Relaxed structures: Co3Ni3PdZn

Biaxial strain was applied to Co3Ni3PdZn in the (110) plane. Positive strain is tensile. The atoms and the rest of the lattice relaxed, so that the only stress is the imposed one.

Co3Ni3PdZn (P4mm), -0.5% biaxial strain in the (110) plane, spin-polarized, relaxed in PBEsol (VASP):
{"group": "Cmm2", "cell": {"a": 3.57, "b": 3.61, "c": 13.939}, "sites": [["Co", "2a", 0, 0, 0.0055], ["Co", "2a", 0, 0, 0.2455], ["Co", "2a", 0, 0, 0.4852], ["Ni", "2b", 0, 0.5, 0.1262], ["Ni", "2b", 0, 0.5, 0.3654], ["Ni", "2b", 0, 0.5, 0.8893], ["Pd", "2b", 0, 0.5, 0.6205], ["Zn", "2a", 0, 0, 0.7623]]}

Co3Ni3PdZn (P4mm), -1% biaxial strain in the (110) plane, spin-polarized, relaxed in PBEsol (VASP):
{"group": "Cmm2", "cell": {"a": 3.552, "b": 3.631, "c": 13.869}, "sites": [["Co", "2a", 0, 0, 0.0056], ["Co", "2a", 0, 0, 0.2455], ["Co", "2a", 0, 0, 0.4851], ["Ni", "2b", 0, 0.5, 0.1262], ["Ni", "2b", 0, 0.5, 0.3654], ["Ni", "2b", 0, 0.5, 0.8892], ["Pd", "2b", 0, 0.5, 0.6206], ["Zn", "2a", 0, 0, 0.7624]]}

Co3Ni3PdZn (P4mm), -1.5% biaxial strain in the (110) plane, spin-polarized, relaxed in PBEsol (VASP):
{"group": "Cmm2", "cell": {"a": 3.534, "b": 3.653, "c": 13.799}, "sites": [["Co", "2a", 0, 0, 0.0056], ["Co", "2a", 0, 0, 0.2455], ["Co", "2a", 0, 0, 0.485], ["Ni", "2b", 0, 0.5, 0.1262], ["Ni", "2b", 0, 0.5, 0.3653], ["Ni", "2b", 0, 0.5, 0.8892], ["Pd", "2b", 0, 0.5, 0.6207], ["Zn", "2a", 0, 0, 0.7625]]}

Co3Ni3PdZn (P4mm), -1.5% biaxial strain in the (110) plane, other dimensions held, spin-polarized, relaxed in PBEsol (VASP):
{"group": "Cmm2", "cell": {"a": 3.534, "b": 3.588, "c": 13.799}, "sites": [["Co", "2a", 0, 0, 0.0055], ["Co", "2a", 0, 0, 0.2455], ["Co", "2a", 0, 0, 0.4852], ["Ni", "2b", 0, 0.5, 0.1261], ["Ni", "2b", 0, 0.5, 0.3654], ["Ni", "2b", 0, 0.5, 0.8889], ["Pd", "2b", 0, 0.5, 0.6208], ["Zn", "2a", 0, 0, 0.7625]]}
